Relaxed structures: Sn3SiGe4

In Sn3SiGe4, one Si atom in 4 was replaced by Al, Mn or Ga. All runs used one cell of 32 atoms, in which the atoms and the lattice relaxed.

Sn3SiGe4 (P3m1), relaxed in PBE:
{"group": "P3m1", "cell": {"a": 4.286, "c": 14.048}, "sites": [["Ge", "1a", 0, 0, 0.0841], ["Ge", "1a", 0, 0, 0.5925], ["Ge", "1a", 0, 0, 0.9076], ["Ge", "1b", "1/3", "2/3", 0.6472], ["Si", "1a", 0, 0, 0.4197], ["Sn", "1b", "1/3", "2/3", 0.8401], ["Sn", "1c", "2/3", "1/3", 0.1517], ["Sn", "1c", "2/3", "1/3", 0.3571]]}

Al substituting for Si in Sn3SiGe4 (P3m1), 1 in 4, relaxed in PBE:
{"group": "P3m1", "cell": {"a": 8.581, "c": 14.106}, "sites": [["Al", "1a", 0, 0, 0.5801], ["Ge", "1a", 0, 0, 0.0914], ["Ge", "1a", 0, 0, 0.4052], ["Ge", "1a", 0, 0, 0.9151], ["Ge", "1c", "2/3", "1/3", 0.3541], ["Ge", "3d", 0.0001, 0.5001, 0.9166], ["Ge", "3d", 0.0006, 0.5003, 0.4084], ["Ge", "3d", 0.1662, 0.3324, 0.3521], ["Ge", "3d", 0.5001, 0.0002, 0.0918], ["Si", "3d", 0.5016, 0.0031, 0.5816], ["Sn", "1b", "1/3", "2/3", 0.6414], ["Sn", "1b", "1/3", "2/3", 0.8471], ["Sn", "1c", "2/3", "1/3", 0.1613], ["Sn", "3d", 0.1672, 0.3344, 0.1603], ["Sn", "3d", 0.3346, 0.1673, 0.6435], ["Sn", "3d", 0.3357, 0.1679, 0.8471]]}

Mn substituting for Si in Sn3SiGe4 (P3m1), 1 in 4, spin-polarized, relaxed in PBE:
{"group": "P3m1", "cell": {"a": 8.583, "c": 14.081}, "sites": [["Ge", "1a", 0, 0, 0.092], ["Ge", "1a", 0, 0, 0.4039], ["Ge", "1a", 0, 0, 0.9152], ["Ge", "1c", "2/3", "1/3", 0.3539], ["Ge", "3d", 0, 0.5, 0.4086], ["Ge", "3d", 0.0005, 0.5002, 0.9164], ["Ge", "3d", 0.1671, 0.3343, 0.3529], ["Ge", "3d", 0.5001, 0.0003, 0.0923], ["Mn", "1a", 0, 0, 0.5767], ["Si", "3d", 0.501, 0.002, 0.5816], ["Sn", "1b", "1/3", "2/3", 0.6417], ["Sn", "1b", "1/3", "2/3", 0.8474], ["Sn", "1c", "2/3", "1/3", 0.1611], ["Sn", "3d", 0.1669, 0.3338, 0.1601], ["Sn", "3d", 0.332, 0.166, 0.643], ["Sn", "3d", 0.335, 0.1675, 0.8476]]}

Ga substituting for Si in Sn3SiGe4 (P3m1), 1 in 4, relaxed in PBE:
{"group": "P3m1", "cell": {"a": 8.574, "c": 14.102}, "sites": [["Ga", "1a", 0, 0, 0.5806], ["Ge", "1a", 0, 0, 0.0914], ["Ge", "1a", 0, 0, 0.4067], ["Ge", "1a", 0, 0, 0.9152], ["Ge", "1c", "2/3", "1/3", 0.3541], ["Ge", "3d", 0.0008, 0.5004, 0.4083], ["Ge", "3d", 0.1661, 0.3322, 0.3523], ["Ge", "3d", 0.5, 0.0001, 0.0919], ["Ge", "3d", 0.5, 0.0001, 0.9166], ["Si", "3d", 0.5014, 0.0027, 0.5814], ["Sn", "1b", "1/3", "2/3", 0.6416], ["Sn", "1b", "1/3", "2/3", 0.8473], ["Sn", "1c", "2/3", "1/3", 0.1613], ["Sn", "3d", 0.1671, 0.3342, 0.1605], ["Sn", "3d", 0.3331, 0.1665, 0.6429], ["Sn", "3d", 0.3354, 0.1677, 0.8469]]}
